Relaxed structures: CaZn3O4

The amount of F in CaZn3O4 was varied, by putting it in place of one O atom (site 2 of 4) in cells of 32 and 8 atoms. In each cell the atoms and the lattice relaxed.

CaZn3O4 (R3m), relaxed in PBEsol+U (Quantum ESPRESSO):
{"group": "R3m", "cell": {"a": 3.322, "c": 32.722}, "sites": [["Ca", "3a", 0, 0, 0.7497], ["O", "3a", 0, 0, 0.0553], ["O", "3a", 0, 0, 0.3104], ["O", "3a", 0, 0, 0.5651], ["O", "3a", 0, 0, 0.8187], ["Zn", "3a", 0, 0, 0.2501], ["Zn", "3a", 0, 0, 0.505], ["Zn", "3a", 0, 0, 0.9956]]}

CaZn3O4 (R3m), relaxed in r2SCAN+D4 (our DFT code):
{"group": "R3m", "cell": {"a": 3.314, "c": 32.677}, "sites": [["Ca", "3a", 0, 0, 0.7498], ["O", "3a", 0, 0, 0.0548], ["O", "3a", 0, 0, 0.3101], ["O", "3a", 0, 0, 0.5652], ["O", "3a", 0, 0, 0.8192], ["Zn", "3a", 0, 0, 0.2501], ["Zn", "3a", 0, 0, 0.5053], ["Zn", "3a", 0, 0, 0.9953]]}

F substituting for O (site 2 of 4) in CaZn3O4 (R3m), 6.25% F, relaxed in r2SCAN (our DFT code):
{"group": "R3m", "cell": {"a": 6.707, "c": 32.809}, "sites": [["Ca", "3a", 0, 0, 0.7507], ["Ca", "9b", 0.0002, 0.5001, 0.7504], ["F", "3a", 0, 0, 0.9347], ["O", "3a", 0, 0, 0.1898], ["O", "3a", 0, 0, 0.4447], ["O", "3a", 0, 0, 0.681], ["O", "9b", 0.0012, 0.5006, 0.9351], ["O", "9b", 0.0015, 0.5007, 0.6804], ["O", "9b", 0.1669, 0.3339, 0.5229], ["O", "9b", 0.167, 0.334, 0.7784], ["Zn", "3a", 0, 0, 0.2497], ["Zn", "3a", 0, 0, 0.5035], ["Zn", "3a", 0, 0, 0.9994], ["Zn", "9b", 0.0287, 0.5144, 0.2482], ["Zn", "9b", 0.1674, 0.3348, 0.329], ["Zn", "9b", 0.1677, 0.3353, 0.8378]]}

F substituting for O (site 2 of 4) in CaZn3O4 (R3m), 6.25% F, relaxed in PBEsol (our DFT code):
{"group": "R3m", "cell": {"a": 6.694, "c": 32.714}, "sites": [["Ca", "3a", 0, 0, 0.2507], ["Ca", "9b", 0.0001, 0.5001, 0.2504], ["F", "3a", 0, 0, 0.4347], ["O", "3a", 0, 0, 0.1813], ["O", "3a", 0, 0, 0.6897], ["O", "3a", 0, 0, 0.9444], ["O", "9b", 0.0013, 0.5007, 0.1806], ["O", "9b", 0.0016, 0.5008, 0.4353], ["O", "9b", 0.167, 0.334, 0.2781], ["O", "9b", 0.167, 0.3341, 0.0227], ["Zn", "3a", 0, 0, 0.0034], ["Zn", "3a", 0, 0, 0.4997], ["Zn", "3a", 0, 0, 0.7497], ["Zn", "9b", 0.0297, 0.5148, 0.7482], ["Zn", "9b", 0.1674, 0.3349, 0.8292], ["Zn", "9b", 0.1677, 0.3354, 0.3376]]}

F substituting for O (site 2 of 4) in CaZn3O4 (R3m), 6.25% F, relaxed in r2SCAN+D4 (our DFT code):
{"group": "R3m", "cell": {"a": 6.688, "c": 32.717}, "sites": [["Ca", "3a", 0, 0, 0.2493], ["Ca", "9b", 0.1667, 0.3335, 0.5831], ["F", "3a", 0, 0, 0.0654], ["O", "3a", 0, 0, 0.3189], ["O", "3a", 0, 0, 0.5553], ["O", "3a", 0, 0, 0.8101], ["O", "9b", 0.0006, 0.5003, 0.8104], ["O", "9b", 0.0009, 0.5004, 0.5549], ["O", "9b", 0.1673, 0.3346, 0.3982], ["O", "9b", 0.1674, 0.3348, 0.653], ["Zn", "3a", 0, 0, 0.0006], ["Zn", "3a", 0, 0, 0.4965], ["Zn", "3a", 0, 0, 0.7502], ["Zn", "9b", 0.0015, 0.5008, 0.0043], ["Zn", "9b", 0.0021, 0.501, 0.4955], ["Zn", "9b", 0.1809, 0.3617, 0.0851]]}

F substituting for O (site 2 of 4) in CaZn3O4 (R3m), 6.25% F, relaxed in LDA (CP2K):
{"group": "R3m", "cell": {"a": 6.644, "c": 32.421}, "sites": [["Ca", "3a", 0, 0, 0.2495], ["Ca", "9b", 0.1667, 0.3335, 0.5832], ["F", "3a", 0, 0, 0.0655], ["O", "3a", 0, 0, 0.3192], ["O", "3a", 0, 0, 0.5554], ["O", "3a", 0, 0, 0.8102], ["O", "9b", 0.0007, 0.5004, 0.8106], ["O", "9b", 0.0008, 0.5004, 0.555], ["O", "9b", 0.1674, 0.3347, 0.6532], ["O", "9b", 0.1676, 0.3351, 0.3981], ["Zn", "3a", 0, 0, 0.0005], ["Zn", "3a", 0, 0, 0.4963], ["Zn", "3a", 0, 0, 0.7501], ["Zn", "9b", 0.0014, 0.5007, 0.004], ["Zn", "9b", 0.002, 0.501, 0.4955], ["Zn", "9b", 0.1808, 0.3617, 0.0849]]}

F substituting for O (site 2 of 4) in CaZn3O4 (R3m), 25% F, spin-polarized, relaxed in r2SCAN (our DFT code):
8
Lattice="-3.4045 0 0 1.7023 -2.9484 0 1.7023 0.9828 11.1719" pbc="T T T"
O 0 0 1.866
Ca 0 -1.966 2.744
O 0 -1.966 5.07
Zn -1.702 -0.983 5.524
F 1.702 -0.983 7.654
Zn 0 0 8.595
O 0 0 10.52
Zn 0 -1.966 11.093

F substituting for O (site 2 of 4) in CaZn3O4 (R3m), 25% F, spin-polarized, relaxed in PBEsol (our DFT code):
8
Lattice="-3.3964 0 0 1.6982 -2.9413 0 1.6982 0.9804 11.1484" pbc="T T T"
O 0 0 1.869
Ca 0 -1.961 2.734
O 0 -1.961 5.047
Zn -1.698 -0.98 5.501
F 1.698 -0.98 7.643
Zn 0 0 8.583
O 0 0 10.505
Zn 0 -1.961 11.074

F substituting for O (site 2 of 4) in CaZn3O4 (R3m), 25% F, spin-polarized, relaxed in PBEsol+U (Quantum ESPRESSO):
8
Lattice="-3.3978 0 0 1.6989 -2.9426 0 1.6989 0.9809 11.1481" pbc="T T T"
O 0 0 1.879
Ca 0 -1.962 2.735
O 0 -1.962 5.04
Zn -1.699 -0.981 5.511
F 1.699 -0.981 7.639
Zn 0 0 8.572
O 0 0 10.505
Zn 0 -1.962 11.074

F substituting for O (site 2 of 4) in CaZn3O4 (R3m), 25% F, spin-polarized, relaxed in r2SCAN+D4 (our DFT code):
8
Lattice="-3.395 0 0 1.6975 -2.9401 0 1.6975 0.98 11.138" pbc="T T T"
O 0 0 1.861
Ca 0 -1.96 2.738
O 0 -1.96 5.055
Zn -1.697 -0.98 5.51
F 1.697 -0.98 7.628
Zn 0 0 8.567
O 0 0 10.489
Zn 0 -1.96 11.057

F substituting for O (site 2 of 4) in CaZn3O4 (R3m), 25% F, spin-polarized, relaxed in LDA (CP2K):
8
Lattice="-3.3729 0 0 1.6864 -2.921 0 1.6864 0.9737 11.0075" pbc="T T T"
O 0 0 1.84
Ca 0 -1.947 2.709
O 0 -1.947 5.004
Zn -1.686 -0.974 5.442
F 1.686 -0.974 7.56
Zn 0 0 8.45
O 0 0 10.362
Zn 0 -1.947 10.919
